Relaxed structures: Lu6ZnInC2

In Lu6ZnInC2, every Lu atom was replaced by Sc or Y. Each began in the structure of Lu6ZnInC2, and the atoms and the lattice relaxed within its symmetry.

Sc6ZnInC2 (P4/mmm), held on the lattice of Lu6ZnInC2, relaxed in PBEsol (VASP):
{"group": "P4/mmm", "cell": {"a": 4.699, "c": 9.424}, "sites": [["C", "2h", 0.5, 0.5, 0.2496], ["In", "1b", 0, 0, 0.5], ["Sc", "1c", 0.5, 0.5, 0], ["Sc", "1d", 0.5, 0.5, 0.5], ["Sc", "4i", 0, 0.5, 0.2491], ["Zn", "1a", 0, 0, 0]]}
